Relaxed structures: Ag2InGaTe4

In Ag2InGaTe4 at 8 GPa, every Ag atom was replaced by Li, Na, Cu or Au. Each began in the structure of Ag2InGaTe4, and the atoms and the lattice relaxed at 8 GPa within its symmetry.

Ag2InGaTe4 (I-4), at 8 GPa, relaxed in r2SCAN (our DFT code):
{"group": "I-4", "cell": {"a": 6.181, "c": 11.888}, "sites": [["Ag", "2a", 0, 0, 0], ["Ag", "2d", 0, 0.5, 0.75], ["Ga", "2c", 0, 0.5, 0.25], ["In", "2b", 0, 0, 0.5], ["Te", "8g", 0.2372, 0.2547, 0.1305]]}

Ag2InGaTe4 (I-4), at 8 GPa, relaxed in PBEsol+U (VASP):
{"group": "I-4", "cell": {"a": 6.104, "c": 11.892}, "sites": [["Ag", "2a", 0, 0, 0], ["Ag", "2d", 0, 0.5, 0.75], ["Ga", "2c", 0, 0.5, 0.25], ["In", "2b", 0, 0, 0.5], ["Te", "8g", 0.2375, 0.2508, 0.1305]]}

Ag2InGaTe4 (I-4), at 8 GPa, relaxed in MS0 (VASP):
{"group": "I-4", "cell": {"a": 6.09, "c": 12.005}, "sites": [["Ag", "2a", 0, 0, 0], ["Ag", "2d", 0, 0.5, 0.75], ["Ga", "2c", 0, 0.5, 0.25], ["In", "2b", 0, 0, 0.5], ["Te", "8g", 0.2374, 0.2492, 0.1304]]}

Ag2InGaTe4 (I-4), at 8 GPa, relaxed in r2SCAN+SOC (our DFT code):
{"group": "I-4", "cell": {"a": 6.179, "c": 11.896}, "sites": [["Ag", "2a", 0, 0, 0], ["Ag", "2d", 0, 0.5, 0.75], ["Ga", "2c", 0, 0.5, 0.25], ["In", "2b", 0, 0, 0.5], ["Te", "8g", 0.2372, 0.2545, 0.1305]]}

Ag2InGaTe4 (I-4), at 8 GPa, relaxed in HSEsol (our DFT code):
{"group": "I-4", "cell": {"a": 6.116, "c": 11.822}, "sites": [["Ag", "2a", 0, 0, 0], ["Ag", "2d", 0, 0.5, 0.75], ["Ga", "2c", 0, 0.5, 0.25], ["In", "2b", 0, 0, 0.5], ["Te", "8g", 0.2377, 0.2543, 0.1303]]}

Li2InGaTe4 (I-4), at 8 GPa, relaxed in r2SCAN (our DFT code):
{"group": "I-4", "cell": {"a": 5.975, "c": 11.769}, "sites": [["Ga", "2c", 0, 0.5, 0.25], ["In", "2b", 0, 0, 0.5], ["Li", "2a", 0, 0, 0], ["Li", "2d", 0, 0.5, 0.75], ["Te", "8g", 0.2351, 0.7643, 0.8697]]}

Li2InGaTe4 (I-4), at 8 GPa, relaxed in PBEsol (our DFT code):
{"group": "I-4", "cell": {"a": 5.901, "c": 11.728}, "sites": [["Ga", "2c", 0, 0.5, 0.25], ["In", "2b", 0, 0, 0.5], ["Li", "2a", 0, 0, 0], ["Li", "2d", 0, 0.5, 0.75], ["Te", "8g", 0.2308, 0.7642, 0.8696]]}

Li2InGaTe4 (I-4), at 8 GPa, relaxed in PBEsol+U (VASP):
{"group": "I-4", "cell": {"a": 5.906, "c": 11.727}, "sites": [["Ga", "2c", 0, 0.5, 0.25], ["In", "2b", 0, 0, 0.5], ["Li", "2a", 0, 0, 0], ["Li", "2d", 0, 0.5, 0.75], ["Te", "8g", 0.2309, 0.7641, 0.8697]]}

Li2InGaTe4 (I-4), at 8 GPa, relaxed in MS0 (VASP):
{"group": "I-4", "cell": {"a": 5.949, "c": 11.781}, "sites": [["Ga", "2c", 0, 0.5, 0.25], ["In", "2b", 0, 0, 0.5], ["Li", "2a", 0, 0, 0], ["Li", "2d", 0, 0.5, 0.75], ["Te", "8g", 0.2341, 0.7641, 0.8698]]}

Li2InGaTe4 (I-4), at 8 GPa, relaxed in r2SCAN+SOC (our DFT code):
{"group": "I-4", "cell": {"a": 5.974, "c": 11.774}, "sites": [["Ga", "2c", 0, 0.5, 0.25], ["In", "2b", 0, 0, 0.5], ["Li", "2a", 0, 0, 0], ["Li", "2d", 0, 0.5, 0.75], ["Te", "8g", 0.2349, 0.7642, 0.8697]]}

Li2InGaTe4 (I-4), at 8 GPa, relaxed in HSEsol (our DFT code):
{"group": "I-4", "cell": {"a": 5.911, "c": 11.678}, "sites": [["Ga", "2c", 0, 0.5, 0.25], ["In", "2b", 0, 0, 0.5], ["Li", "2a", 0, 0, 0], ["Li", "2d", 0, 0.5, 0.75], ["Te", "8g", 0.2338, 0.7639, 0.8698]]}

Li2InGaTe4 (I-4), at 8 GPa, relaxed in HSE06 (VASP):
{"group": "I-4", "cell": {"a": 5.958, "c": 11.767}, "sites": [["Ga", "2c", 0, 0.5, 0.25], ["In", "2b", 0, 0, 0.5], ["Li", "2a", 0, 0, 0], ["Li", "2d", 0, 0.5, 0.75], ["Te", "8g", 0.2342, 0.7638, 0.8698]]}

Na2InGaTe4 (I-4), at 8 GPa, relaxed in r2SCAN (our DFT code):
{"group": "I-4", "cell": {"a": 7.273, "c": 8.229}, "sites": [["Ga", "2c", 0, 0.5, 0.25], ["In", "2b", 0, 0, 0.5], ["Na", "2a", 0, 0, 0], ["Na", "2d", 0, 0.5, 0.75], ["Te", "8g", 0.2183, 0.7367, 0.3708]]}

Na2InGaTe4 (I-4), at 8 GPa, relaxed in PBEsol (our DFT code):
{"group": "I-4", "cell": {"a": 7.281, "c": 7.899}, "sites": [["Ga", "2c", 0, 0.5, 0.25], ["In", "2b", 0, 0, 0.5], ["Na", "2a", 0, 0, 0], ["Na", "2d", 0, 0.5, 0.75], ["Te", "8g", 0.2193, 0.7373, 0.3696]]}

Na2InGaTe4 (I-4), at 8 GPa, relaxed in PBEsol+U (VASP):
{"group": "I-4", "cell": {"a": 7.289, "c": 7.889}, "sites": [["Ga", "2c", 0, 0.5, 0.25], ["In", "2b", 0, 0, 0.5], ["Na", "2a", 0, 0, 0], ["Na", "2d", 0, 0.5, 0.75], ["Te", "8g", 0.2193, 0.7372, 0.3699]]}

Na2InGaTe4 (I-4), at 8 GPa, relaxed in MS0 (VASP):
{"group": "I-4", "cell": {"a": 7.259, "c": 8.229}, "sites": [["Ga", "2c", 0, 0.5, 0.25], ["In", "2b", 0, 0, 0.5], ["Na", "2a", 0, 0, 0], ["Na", "2d", 0, 0.5, 0.75], ["Te", "8g", 0.2177, 0.7374, 0.3699]]}

Na2InGaTe4 (I-4), at 8 GPa, relaxed in r2SCAN+SOC (our DFT code):
{"group": "I-4", "cell": {"a": 7.277, "c": 8.218}, "sites": [["Ga", "2c", 0, 0.5, 0.25], ["In", "2b", 0, 0, 0.5], ["Na", "2a", 0, 0, 0], ["Na", "2d", 0, 0.5, 0.75], ["Te", "8g", 0.2185, 0.7368, 0.3708]]}

Na2InGaTe4 (I-4), at 8 GPa, relaxed in HSEsol (our DFT code):
{"group": "I-4", "cell": {"a": 7.235, "c": 8.051}, "sites": [["Ga", "2c", 0, 0.5, 0.25], ["In", "2b", 0, 0, 0.5], ["Na", "2a", 0, 0, 0], ["Na", "2d", 0, 0.5, 0.75], ["Te", "8g", 0.2179, 0.7374, 0.3704]]}

Na2InGaTe4 (I-4), at 8 GPa, relaxed in HSE06 (VASP):
{"group": "I-4", "cell": {"a": 7.273, "c": 8.181}, "sites": [["Ga", "2c", 0, 0.5, 0.25], ["In", "2b", 0, 0, 0.5], ["Na", "2a", 0, 0, 0], ["Na", "2d", 0, 0.5, 0.75], ["Te", "8g", 0.2179, 0.7374, 0.3705]]}

Cu2InGaTe4 (I-4), at 8 GPa, relaxed in r2SCAN (our DFT code):
{"group": "I-4", "cell": {"a": 5.898, "c": 11.794}, "sites": [["Cu", "2a", 0, 0, 0], ["Cu", "2d", 0, 0.5, 0.75], ["Ga", "2c", 0, 0.5, 0.25], ["In", "2b", 0, 0, 0.5], ["Te", "8g", 0.2256, 0.7626, 0.8698]]}

Cu2InGaTe4 (I-4), at 8 GPa, relaxed in PBEsol (our DFT code):
{"group": "I-4", "cell": {"a": 5.857, "c": 11.722}, "sites": [["Cu", "2a", 0, 0, 0], ["Cu", "2d", 0, 0.5, 0.75], ["Ga", "2c", 0, 0.5, 0.25], ["In", "2b", 0, 0, 0.5], ["Te", "8g", 0.2233, 0.7624, 0.8698]]}

Cu2InGaTe4 (I-4), at 8 GPa, relaxed in PBEsol+U (VASP):
{"group": "I-4", "cell": {"a": 5.855, "c": 11.71}, "sites": [["Cu", "2a", 0, 0, 0], ["Cu", "2d", 0, 0.5, 0.75], ["Ga", "2c", 0, 0.5, 0.25], ["In", "2b", 0, 0, 0.5], ["Te", "8g", 0.2238, 0.7627, 0.8698]]}

Cu2InGaTe4 (I-4), at 8 GPa, relaxed in MS0 (VASP):
{"group": "I-4", "cell": {"a": 5.864, "c": 11.722}, "sites": [["Cu", "2a", 0, 0, 0], ["Cu", "2d", 0, 0.5, 0.75], ["Ga", "2c", 0, 0.5, 0.25], ["In", "2b", 0, 0, 0.5], ["Te", "8g", 0.2216, 0.7623, 0.8699]]}

Cu2InGaTe4 (I-4), at 8 GPa, relaxed in r2SCAN+SOC (our DFT code):
{"group": "I-4", "cell": {"a": 5.899, "c": 11.793}, "sites": [["Cu", "2a", 0, 0, 0], ["Cu", "2d", 0, 0.5, 0.75], ["Ga", "2c", 0, 0.5, 0.25], ["In", "2b", 0, 0, 0.5], ["Te", "8g", 0.2255, 0.7626, 0.8698]]}

Cu2InGaTe4 (I-4), at 8 GPa, relaxed in HSEsol (our DFT code):
{"group": "I-4", "cell": {"a": 5.856, "c": 11.706}, "sites": [["Cu", "2a", 0, 0, 0], ["Cu", "2d", 0, 0.5, 0.75], ["Ga", "2c", 0, 0.5, 0.25], ["In", "2b", 0, 0, 0.5], ["Te", "8g", 0.2275, 0.7624, 0.8699]]}

Cu2InGaTe4 (I-4), at 8 GPa, relaxed in HSE06 (VASP):
{"group": "I-4", "cell": {"a": 5.915, "c": 11.83}, "sites": [["Cu", "2a", 0, 0, 0], ["Cu", "2d", 0, 0.5, 0.75], ["Ga", "2c", 0, 0.5, 0.25], ["In", "2b", 0, 0, 0.5], ["Te", "8g", 0.2287, 0.7624, 0.8699]]}

Au2InGaTe4 (I-4), at 8 GPa, relaxed in r2SCAN (our DFT code):
{"group": "I-4", "cell": {"a": 6.105, "c": 12.098}, "sites": [["Au", "2a", 0, 0, 0], ["Au", "2d", 0, 0.5, 0.75], ["Ga", "2c", 0, 0.5, 0.25], ["In", "2b", 0, 0, 0.5], ["Te", "8g", 0.2374, 0.2502, 0.1305]]}

Au2InGaTe4 (I-4), at 8 GPa, relaxed in PBEsol (our DFT code):
{"group": "I-4", "cell": {"a": 6.061, "c": 12.057}, "sites": [["Au", "2a", 0, 0, 0], ["Au", "2d", 0, 0.5, 0.75], ["Ga", "2c", 0, 0.5, 0.25], ["In", "2b", 0, 0, 0.5], ["Te", "8g", 0.2377, 0.2482, 0.1304]]}

Au2InGaTe4 (I-4), at 8 GPa, relaxed in PBEsol+U (VASP):
{"group": "I-4", "cell": {"a": 6.059, "c": 12.058}, "sites": [["Au", "2a", 0, 0, 0], ["Au", "2d", 0, 0.5, 0.75], ["Ga", "2c", 0, 0.5, 0.25], ["In", "2b", 0, 0, 0.5], ["Te", "8g", 0.2377, 0.2478, 0.1304]]}

Au2InGaTe4 (I-4), at 8 GPa, relaxed in MS0 (VASP):
{"group": "I-4", "cell": {"a": 6.042, "c": 12.103}, "sites": [["Au", "2a", 0, 0, 0], ["Au", "2d", 0, 0.5, 0.75], ["Ga", "2c", 0, 0.5, 0.25], ["In", "2b", 0, 0, 0.5], ["Te", "8g", 0.2378, 0.2441, 0.1304]]}

Au2InGaTe4 (I-4), at 8 GPa, relaxed in r2SCAN+SOC (our DFT code):
{"group": "I-4", "cell": {"a": 6.09, "c": 12.119}, "sites": [["Au", "2a", 0, 0, 0], ["Au", "2d", 0, 0.5, 0.75], ["Ga", "2c", 0, 0.5, 0.25], ["In", "2b", 0, 0, 0.5], ["Te", "8g", 0.2375, 0.2488, 0.1305]]}

Au2InGaTe4 (I-4), at 8 GPa, relaxed in HSEsol (our DFT code):
{"group": "I-4", "cell": {"a": 6.052, "c": 11.995}, "sites": [["Au", "2a", 0, 0, 0], ["Au", "2d", 0, 0.5, 0.75], ["Ga", "2c", 0, 0.5, 0.25], ["In", "2b", 0, 0, 0.5], ["Te", "8g", 0.2379, 0.2504, 0.1303]]}

Au2InGaTe4 (I-4), at 8 GPa, relaxed in HSE06 (VASP):
{"group": "I-4", "cell": {"a": 6.098, "c": 12.088}, "sites": [["Au", "2a", 0, 0, 0], ["Au", "2d", 0, 0.5, 0.75], ["Ga", "2c", 0, 0.5, 0.25], ["In", "2b", 0, 0, 0.5], ["Te", "8g", 0.2379, 0.2505, 0.1303]]}

Au2InGaTe4 (I-4), at 8 GPa, relaxed in rev-vdW-DF2 (CP2K):
{"group": "I-4", "cell": {"a": 6.167, "c": 12.178}, "sites": [["Au", "2a", 0, 0, 0], ["Au", "2d", 0, 0.5, 0.75], ["Ga", "2c", 0, 0.5, 0.25], ["In", "2b", 0, 0, 0.5], ["Te", "8g", 0.2378, 0.2498, 0.1304]]}
